Crystal record: LaYV8B2 (P6/mmm)

The starting structure is that of LaYCo8B2 (P6/mmm), with Co replaced by V.

Method
VASP relaxed the atoms and the lattice in PBE, with PBE PAW potentials (B, V_pv, Y_sv, La), a 520 eV cutoff, Gaussian smearing of 0.1 eV and 6×6×4 k-points along the computed cell's own vectors. The spins are collinear and spin–orbit coupling is left out, so no moment has an orbital part. An atom's moment is the part within a sphere round it, so the atoms' moments needn't add up to the cell's.

Computing times, on virtual CPUs of a shared server
Method | k-points | Work | Runs | Total CPU time
PBE (VASP) | 6×6×4 | 1 cell of 12 atoms, relaxed | 7 | 11 h
A total includes any relaxation, mostly from another method's geometry, and further runs for band edges, spin states, other properties or references, whose cells and meshes can differ.

The PBE formation energy is against the pure elements, each relaxed by the same method, and has no fitted corrections. In a test on known compounds, such values lay typically 0.05 eV per atom from measured enthalpies, and over 0.18 in one case of ten.

Results
Net spin moment of the 12-atom cell: PBE gives 0.01 μB
Formation energy: PBE gives 0.071 eV/atom
Volume: PBE gives 15.54 Å³ per atom

In PBE the state given has no atom with a moment of 0.1 μB or more, and no gap or one of under 0.1 eV. Its spins started with sizes of 2.5 μB on V. The crystal was first relaxed from a start with parallel spins, and two other patterns of signs were then tried at that geometry. Both ended with much the same moments as the first. An order that wasn't tried may lie lower. The relaxation kept the symmetry of the atoms and their starting spins. Any distortions of under 0.02 Å were then averaged out.

As the formation energy is positive, the crystal is unstable against its elements in this method.

Structure
The crystal is hexagonal (P6/mmm). Its 12-atom cell in extended XYZ format, in Å:
12
Lattice="5.5163 0 0 -2.7582 4.7773 0 0 0 7.0779" pbc="T T T"
B 0 3.185 3.539
B 2.758 1.592 3.539
V 2.758 0 5.085
V -1.379 2.389 5.085
V 1.379 2.389 5.085
V 2.758 0 1.993
V -1.379 2.389 1.993
V 1.379 2.389 1.993
V 0 3.185 0
V 2.758 1.592 0
Y 0 0 3.539
La 0 0 0

Spin moments in μB, in the same order of atoms:
PBE: 0.00 0.00 0.00 0.00 0.00 0.00 0.00 0.00 0.00 0.00 0.00 0.00